Crystal record: CsRb2KF4 (Imm2)

This crystal was derived from Cs3AgF4 (Immm) by replacing 66.7% of the Cs by Rb in an ordered pattern, then replacing Ag by K.

r2SCAN: meta-GGA DFT, gave the structure
HSE06: hybrid DFT, relaxed for itself
PBEsol: plane-wave DFT, relaxed for itself

Computing times, on virtual CPUs of a shared AMD EPYC server
Method | k-points | One run
r2SCAN | 6×6×6 | 1.7 min on 1 CPU
PBEsol | 6×6×6 | 57 s on 1 CPU
r2SCAN+D3(BJ) | 6×6×6 | 46 s on 1 CPU
PBE0 | 4×4×4 | 79 s on 2 CPUs
HSE06 | 4×4×4 | 67 s on 2 CPUs
One run is the wall time to compute the 8-atom cell from scratch, at fixed geometry with those k-points, plus any analysis of its bands, orbitals and charges, which differs between methods. Semilocal runs correct the energies, forces and stresses of PBE0 and HSE06 for a coarse k-mesh, and a single run's time leaves them out.

A machine-learned potential finds that this structure, once disturbed, distorts and gains at least 87 meV per atom. The HSE06 k-mesh is coarse, which can put its gap about 0.05 eV off.

data_CsRb2KF4
_symmetry_space_group_name_H-M 'Imm2'
_symmetry_Int_Tables_number 44
_cell_length_a 3.785
_cell_length_b 6.998
_cell_length_c 14.123
_cell_angle_alpha 90
_cell_angle_beta 90
_cell_angle_gamma 90
loop_
_atom_site_label
_atom_site_fract_x
_atom_site_fract_y
_atom_site_fract_z
F1 0 0.2424 0.6245
F2 0 0.2643 0.3793
K1 0 0 0.4984
Rb1 0 0 0.9946
Rb2 0 0.5 0.2232
Cs1 0.5 0 0.2763

Property | Method and value
Band gap (eV) | r2SCAN gives 5.61, HSE06 gives 6.70, PBEsol gives 4.93
Formation energy (eV/atom) | r2SCAN gives −2.781, HSE06 gives −2.636, PBEsol gives −2.579
Volume per atom (Å³) | r2SCAN gives 23.38, HSE06 gives 24.36, PBEsol gives 23.14
Harmonic-mean electron mass (m_e) | r2SCAN gives 0.581, HSE06 gives 0.568, PBEsol gives 0.546
Mean electronic permittivity | r2SCAN gives 2.07, PBEsol gives 2.18
Highest TO phonon at Γ (cm⁻¹) | r2SCAN gives 303, HSE06 gives 293, PBEsol gives 297

In r2SCAN the gap is direct; the valence edge is mainly F p; the conduction edge is mainly K s and Rb s.

At 0 K, r2SCAN finds it unstable, with imaginary vibration at the zone centre (down to 58i cm⁻¹).